Relaxed structures: LiAlO2

In LiAlO2, one Al atom in 9 was replaced by Mg, Co or Pb. All runs used one cell of 36 atoms, in which the atoms and the lattice relaxed.

Mg substituting for Al in LiAlO2 (P3m1), 1 in 9, spin-polarized, relaxed in PBEsol (VASP):
{"group": "R3m", "cell": {"a": 9.188, "c": 14.73}, "sites": [["Al", "3a", 0, 0, 0.0701], ["Al", "3a", 0, 0, 0.4534], ["Al", "18c", 0.0012, 0.3344, 0.1165], ["Li", "9b", 0.2101, 0.105, 0.2645], ["Li", "9b", 0.2112, 0.4223, 0.609], ["Li", "9b", 0.2211, 0.1105, 0.612], ["Mg", "3a", 0, 0, 0.8097], ["O", "3a", 0, 0, 0.1946], ["O", "3a", 0, 0, 0.5681], ["O", "3a", 0, 0, 0.9446], ["O", "9b", 0.2124, 0.4247, 0.7387], ["O", "9b", 0.2167, 0.4335, 0.416], ["O", "9b", 0.2188, 0.1094, 0.4093], ["O", "18c", 0.0027, 0.3301, 0.2323]]}

Co substituting for Al in LiAlO2 (P3m1), 1 in 9, spin-polarized, relaxed in PBEsol (VASP):
{"group": "R3m", "cell": {"a": 9.145, "c": 15.022}, "sites": [["Al", "3a", 0, 0, 0.1199], ["Al", "3a", 0, 0, 0.4499], ["Al", "18c", 0.0003, 0.3343, 0.1177], ["Co", "3a", 0, 0, 0.7873], ["Li", "9b", 0.2168, 0.4336, 0.6073], ["Li", "9b", 0.222, 0.111, 0.6053], ["Li", "9b", 0.2221, 0.111, 0.2722], ["O", "3a", 0, 0, 0.2323], ["O", "3a", 0, 0, 0.5624], ["O", "3a", 0, 0, 0.9011], ["O", "9b", 0.2144, 0.4288, 0.4074], ["O", "9b", 0.221, 0.1105, 0.0772], ["O", "9b", 0.2217, 0.4435, 0.0771], ["O", "18c", 0.0004, 0.3352, 0.5638]]}

Pb substituting for Al in LiAlO2 (P3m1), 1 in 9, spin-polarized, relaxed in PBEsol (VASP):
{"group": "R3m", "cell": {"a": 9.216, "c": 15.655}, "sites": [["Al", "3a", 0, 0, 0.4192], ["Al", "3a", 0, 0, 0.7851], ["Al", "18c", 0.0028, 0.339, 0.4489], ["Li", "9b", 0.2087, 0.4174, 0.9543], ["Li", "9b", 0.2167, 0.1083, 0.592], ["Li", "9b", 0.2202, 0.4404, 0.6061], ["O", "3a", 0, 0, 0.3051], ["O", "3a", 0, 0, 0.5337], ["O", "3a", 0, 0, 0.8943], ["O", "9b", 0.2019, 0.4037, 0.7344], ["O", "9b", 0.2105, 0.4209, 0.0789], ["O", "9b", 0.2209, 0.1105, 0.7461], ["O", "18c", 0.0096, 0.3401, 0.892], ["Pb", "3a", 0, 0, 0.1633]]}
